Relaxed structures: Hf2Rh3Pt3B2

In Hf2Rh3Pt3B2, every Rh atom was replaced by Co or Ir. Each began in the structure of Hf2Rh3Pt3B2, and the atoms and the lattice relaxed within its symmetry.

Hf2Co3Pt3B2 (P4mm), held on the lattice of Hf2Rh3Pt3B2, spin-polarized, relaxed in PBE:
{"group": "P4mm", "cell": {"a": 4.001, "c": 9.263}, "sites": [["B", "1b", 0.5, 0.5, 0.1942], ["B", "1b", 0.5, 0.5, 0.7214], ["Co", "1b", 0.5, 0.5, 0.5194], ["Co", "2c", 0, 0.5, 0.7497], ["Hf", "1a", 0, 0, 0.5295], ["Hf", "1a", 0, 0, 0.9756], ["Pt", "1b", 0.5, 0.5, 0.9584], ["Pt", "2c", 0, 0.5, 0.301]]}
